Relaxed structures: Li2Ga

One point defect at a time was put into Li2Ga: Li vacancy (8-fold site); Ga-on-Li antisite (8-fold site); Li vacancy (14-fold site). The perfect cell has 36 atoms. Its lattice was held, and the atoms relaxed.

Li2Ga (Cmcm), relaxed in r2SCAN (VASP):
{"group": "Cmcm", "cell": {"a": 4.505, "b": 9.335, "c": 4.31}, "sites": [["Ga", "4c", 0, 0.0769, 0.25], ["Li", "4c", 0, 0.2395, 0.75], ["Li", "4c", 0, 0.4125, 0.25]]}

Li2Ga (Cmcm), relaxed in PBEsol (GPAW):
{"group": "Cmcm", "cell": {"a": 4.5, "b": 9.44, "c": 4.327}, "sites": [["Ga", "4c", 0, 0.0781, 0.25], ["Li", "4c", 0, 0.2412, 0.75], ["Li", "4c", 0, 0.4127, 0.25]]}

A neutral Li vacancy (8-fold site) in Li2Ga (Cmcm), 36-atom cell, relaxed in r2SCAN (VASP):
{"group": "Imm2", "cell": {"a": 8.62, "b": 13.516, "c": 9.335}, "sites": [["Ga", "2a", 0, 0, 0.8046], ["Ga", "2b", 0, 0.5, 0.2998], ["Ga", "4c", 0.2493, 0.5, 0.4459], ["Ga", "4d", 0, 0.1679, 0.2981], ["Ga", "4d", 0, 0.3222, 0.7944], ["Ga", "8e", 0.2442, 0.3252, 0.9505], ["Li", "2a", 0, 0, 0.1072], ["Li", "2b", 0, 0.5, 0.6292], ["Li", "2b", 0, 0.5, 0.9398], ["Li", "4c", 0.1863, 0, 0.3308], ["Li", "4c", 0.2488, 0, 0.6278], ["Li", "4d", 0, 0.1436, 0.592], ["Li", "4d", 0, 0.1686, 0.9696], ["Li", "4d", 0, 0.3296, 0.4655], ["Li", "4d", 0, 0.3375, 0.1146], ["Li", "8e", 0.2443, 0.1681, 0.779], ["Li", "8e", 0.2491, 0.3422, 0.6406]]}

A neutral Li vacancy (8-fold site) in Li2Ga (Cmcm), 36-atom cell, relaxed in PBEsol (GPAW):
{"group": "Imm2", "cell": {"a": 8.654, "b": 13.5, "c": 9.44}, "sites": [["Ga", "2a", 0, 0, 0.8036], ["Ga", "2b", 0, 0.5, 0.2961], ["Ga", "4c", 0.248, 0.5, 0.4481], ["Ga", "4d", 0, 0.1683, 0.2982], ["Ga", "4d", 0, 0.3214, 0.7923], ["Ga", "8e", 0.2439, 0.3238, 0.9519], ["Li", "2a", 0, 0, 0.1081], ["Li", "2b", 0, 0.5, 0.6329], ["Li", "2b", 0, 0.5, 0.9402], ["Li", "4c", 0.188, 0, 0.3315], ["Li", "4c", 0.2473, 0, 0.6246], ["Li", "4d", 0, 0.1435, 0.5925], ["Li", "4d", 0, 0.1682, 0.9683], ["Li", "4d", 0, 0.3313, 0.465], ["Li", "4d", 0, 0.3367, 0.1165], ["Li", "8e", 0.2437, 0.1664, 0.7794], ["Li", "8e", 0.2496, 0.3422, 0.6395]]}

A neutral Ga-on-Li antisite (8-fold site) in Li2Ga (Cmcm), 36-atom cell, relaxed in r2SCAN (VASP):
{"group": "Imm2", "cell": {"a": 8.62, "b": 13.516, "c": 9.335}, "sites": [["Ga", "2a", 0, 0, 0.4493], ["Ga", "2a", 0, 0, 0.8027], ["Ga", "2b", 0, 0.5, 0.2955], ["Ga", "4c", 0.2498, 0, 0.9498], ["Ga", "4d", 0, 0.1676, 0.2946], ["Ga", "4d", 0, 0.3364, 0.7978], ["Ga", "8e", 0.248, 0.3314, 0.9548], ["Li", "2a", 0, 0, 0.1219], ["Li", "2b", 0, 0.5, 0.6086], ["Li", "2b", 0, 0.5, 0.9692], ["Li", "4c", 0.243, 0.5, 0.7893], ["Li", "4c", 0.2434, 0, 0.6316], ["Li", "4d", 0, 0.1627, 0.6159], ["Li", "4d", 0, 0.1651, 0.9632], ["Li", "4d", 0, 0.3299, 0.4639], ["Li", "4d", 0, 0.3337, 0.1145], ["Li", "8e", 0.2477, 0.3332, 0.6355], ["Li", "8e", 0.2485, 0.3332, 0.2876]]}

A neutral Ga-on-Li antisite (8-fold site) in Li2Ga (Cmcm), 36-atom cell, relaxed in PBEsol (GPAW):
{"group": "Imm2", "cell": {"a": 8.654, "b": 13.5, "c": 9.44}, "sites": [["Ga", "2a", 0, 0, 0.4519], ["Ga", "2a", 0, 0, 0.8], ["Ga", "2b", 0, 0.5, 0.2947], ["Ga", "4c", 0.2498, 0, 0.951], ["Ga", "4d", 0, 0.1682, 0.2943], ["Ga", "4d", 0, 0.3359, 0.7966], ["Ga", "8e", 0.2482, 0.3315, 0.9556], ["Li", "2a", 0, 0, 0.123], ["Li", "2b", 0, 0.5, 0.6122], ["Li", "2b", 0, 0.5, 0.9677], ["Li", "4c", 0.2442, 0.5, 0.7915], ["Li", "4c", 0.245, 0, 0.631], ["Li", "4d", 0, 0.1643, 0.6169], ["Li", "4d", 0, 0.1653, 0.9612], ["Li", "4d", 0, 0.3316, 0.4623], ["Li", "4d", 0, 0.334, 0.116], ["Li", "8e", 0.2487, 0.3332, 0.2878], ["Li", "8e", 0.2487, 0.3339, 0.6338]]}

A neutral Li vacancy (14-fold site) in Li2Ga (Cmcm), 36-atom cell, relaxed in r2SCAN (VASP):
{"group": "Imm2", "cell": {"a": 8.62, "b": 13.516, "c": 9.335}, "sites": [["Ga", "2a", 0, 0, 0.7128], ["Ga", "2b", 0, 0.5, 0.203], ["Ga", "4c", 0.2461, 0.5, 0.0475], ["Ga", "4d", 0, 0.1716, 0.2007], ["Ga", "4d", 0, 0.3148, 0.6929], ["Ga", "8e", 0.2482, 0.1563, 0.0559], ["Li", "2a", 0, 0, 0.0286], ["Li", "2b", 0, 0.5, 0.5602], ["Li", "2b", 0, 0.5, 0.8694], ["Li", "4c", 0.1867, 0, 0.256], ["Li", "4c", 0.2433, 0.5, 0.364], ["Li", "4d", 0, 0.1217, 0.4941], ["Li", "4d", 0, 0.1666, 0.8928], ["Li", "4d", 0, 0.3299, 0.3892], ["Li", "4d", 0, 0.3402, 0.0396], ["Li", "8e", 0.2369, 0.1652, 0.7002], ["Li", "8e", 0.2426, 0.3241, 0.866]]}

A neutral Li vacancy (14-fold site) in Li2Ga (Cmcm), 36-atom cell, relaxed in PBEsol (GPAW):
{"group": "Imm2", "cell": {"a": 8.654, "b": 13.5, "c": 9.44}, "sites": [["Ga", "2a", 0, 0, 0.7136], ["Ga", "2b", 0, 0.5, 0.2055], ["Ga", "4c", 0.2455, 0.5, 0.0449], ["Ga", "4d", 0, 0.1726, 0.2025], ["Ga", "4d", 0, 0.3132, 0.6926], ["Ga", "8e", 0.2482, 0.1548, 0.055], ["Li", "2a", 0, 0, 0.0297], ["Li", "2b", 0, 0.5, 0.5604], ["Li", "2b", 0, 0.5, 0.863], ["Li", "4c", 0.1846, 0, 0.2566], ["Li", "4c", 0.2439, 0.5, 0.3643], ["Li", "4d", 0, 0.1236, 0.496], ["Li", "4d", 0, 0.1663, 0.8914], ["Li", "4d", 0, 0.3305, 0.3891], ["Li", "4d", 0, 0.341, 0.0401], ["Li", "8e", 0.2393, 0.1658, 0.6997], ["Li", "8e", 0.2417, 0.3235, 0.8676]]}
